Computed properties of HfTiB4 (I-4m2)

The starting structure is a calculated one from the Alexandria database (agm005824553).

We optimised the atoms and lattice with plane-wave r2SCAN in our DFT code, keeping the symmetry. For comparison we relaxed it with PBEsol (our DFT code) and the machine-learned potential SevenNet-0+D3(BJ).

Computing times, on virtual CPUs of a shared AMD EPYC server
Method | k-points | One run
r2SCAN (our DFT code) | 9×9×9 | 30 s on 1 CPU
r2SCAN (VASP) | 9×9×9 | not given
PBEsol (our DFT code) | 9×9×9 | 16 s on 1 CPU
SCAN (VASP) | 9×9×9 | not given
SCAN+rVV10 (VASP) | 9×9×9 | not given
HSE03 (our DFT code) | 5×5×5 | 34 s on 1 CPU
SevenNet-0+D3(BJ) | n/a | under 1 s on 1 CPU
One run is the wall time to compute the 6-atom cell from scratch, at fixed geometry with those k-points, plus any analysis of its bands, orbitals and charges, which differs between methods. Semilocal runs correct the energies, forces and stresses of HSE03 (our DFT code) for a coarse k-mesh, and a single run's time leaves them out.

The crystal is tetragonal (I-4m2). Its primitive cell in JSON:
{"lattice_angstrom": [[3.2045, 0.0, 0.0], [0.0, -3.2045, 0.0], [1.6023, -1.6023, -5.3728]], "species": ["B", "B", "B", "B", "Ti", "Hf"], "fractional": [[0.4143, 0.4143, 0.1714], [0.5857, 0.5857, 0.8286], [0.17, 0.67, 0.66], [0.33, 0.83, 0.34], [0.75, 0.25, 0.5], [0.0, 0.0, 0.0]]}

At 0 K, PBEsol finds no imaginary vibration at the zone centre.

Property | r2SCAN | PBEsol | SevenNet-0+D3(BJ)
Formation energy (eV/atom) | −1.032 | −1.048 | −1.066
Volume per atom (Å³) | 9.20 | 9.06 | 8.95
Bulk modulus (GPa) | n/a | 265 | 270
Shear modulus (GPa) | n/a | 257 | 138
Debye temperature from elasticity (K) | n/a | 875 | 650
Highest TO phonon at Γ (cm⁻¹) | n/a | 916 | 912

It has no band gap in r2SCAN. It has none in HSE03 either.

A sample of this composition has been made, with a cell that fits P6/mmm (quoted by Chang, 1966).